Relaxed structures: Si3C2Ge

In Si3C2Ge, every Si atom was replaced by Sn or Pb. Each began in the structure of Si3C2Ge, and the atoms and the lattice relaxed within its symmetry.

Si3C2Ge (P3m1), unstable to distortion according to a learned potential, relaxed in LDA (VASP):
{"group": "P3m1", "cell": {"a": 3.001, "c": 20.523}, "sites": [["C", "1a", 0, 0, 0.4166], ["C", "1b", "1/3", "2/3", 0.044], ["C", "1b", "1/3", "2/3", 0.6626], ["C", "1c", "2/3", "1/3", 0.5399], ["Ge", "1a", 0, 0, 0.89], ["Ge", "1c", "2/3", "1/3", 0.2642], ["Si", "1a", 0, 0, 0.013], ["Si", "1a", 0, 0, 0.5086], ["Si", "1b", "1/3", "2/3", 0.1361], ["Si", "1b", "1/3", "2/3", 0.7546], ["Si", "1c", "2/3", "1/3", 0.3851], ["Si", "1c", "2/3", "1/3", 0.6315]]}

Sn3C2Ge (P3m1), relaxed in rev-vdW-DF2 (Quantum ESPRESSO):
{"group": "P3m1", "cell": {"a": 3.792, "c": 19.335}, "sites": [["C", "1a", 0, 0, 0.3925], ["C", "1b", "1/3", "2/3", 0.0413], ["C", "1b", "1/3", "2/3", 0.6902], ["C", "1c", "2/3", "1/3", 0.5418], ["Ge", "1a", 0, 0, 0.8697], ["Ge", "1c", "2/3", "1/3", 0.2213], ["Sn", "1a", 0, 0, 0.0072], ["Sn", "1a", 0, 0, 0.5076], ["Sn", "1b", "1/3", "2/3", 0.1557], ["Sn", "1b", "1/3", "2/3", 0.8042], ["Sn", "1c", "2/3", "1/3", 0.3587], ["Sn", "1c", "2/3", "1/3", 0.6561]]}

Sn3C2Ge (P3m1), relaxed in LDA (VASP):
{"group": "P3m1", "cell": {"a": 3.743, "c": 19.132}, "sites": [["C", "1a", 0, 0, 0.3926], ["C", "1b", "1/3", "2/3", 0.0411], ["C", "1b", "1/3", "2/3", 0.6896], ["C", "1c", "2/3", "1/3", 0.5414], ["Ge", "1a", 0, 0, 0.8703], ["Ge", "1c", "2/3", "1/3", 0.222], ["Sn", "1a", 0, 0, 0.0074], ["Sn", "1a", 0, 0, 0.5076], ["Sn", "1b", "1/3", "2/3", 0.1556], ["Sn", "1b", "1/3", "2/3", 0.8038], ["Sn", "1c", "2/3", "1/3", 0.3591], ["Sn", "1c", "2/3", "1/3", 0.6557]]}

Pb3C2Ge (P3m1), unstable to distortion according to a learned potential, relaxed in rev-vdW-DF2 (Quantum ESPRESSO):
{"group": "P3m1", "cell": {"a": 3.94, "c": 20.619}, "sites": [["C", "1a", 0, 0, 0.3929], ["C", "1b", "1/3", "2/3", 0.044], ["C", "1b", "1/3", "2/3", 0.6889], ["C", "1c", "2/3", "1/3", 0.5415], ["Ge", "1a", 0, 0, 0.8697], ["Ge", "1c", "2/3", "1/3", 0.2241], ["Pb", "1a", 0, 0, 0.0089], ["Pb", "1a", 0, 0, 0.5076], ["Pb", "1b", "1/3", "2/3", 0.1549], ["Pb", "1b", "1/3", "2/3", 0.7997], ["Pb", "1c", "2/3", "1/3", 0.3602], ["Pb", "1c", "2/3", "1/3", 0.6538]]}

Pb3C2Ge (P3m1), unstable to distortion according to a learned potential, relaxed in LDA (VASP):
{"group": "P3m1", "cell": {"a": 3.895, "c": 20.38}, "sites": [["C", "1a", 0, 0, 0.3928], ["C", "1b", "1/3", "2/3", 0.0434], ["C", "1b", "1/3", "2/3", 0.6889], ["C", "1c", "2/3", "1/3", 0.5412], ["Ge", "1a", 0, 0, 0.8704], ["Ge", "1c", "2/3", "1/3", 0.2242], ["Pb", "1a", 0, 0, 0.0084], ["Pb", "1a", 0, 0, 0.5073], ["Pb", "1b", "1/3", "2/3", 0.1552], ["Pb", "1b", "1/3", "2/3", 0.8006], ["Pb", "1c", "2/3", "1/3", 0.3598], ["Pb", "1c", "2/3", "1/3", 0.654]]}
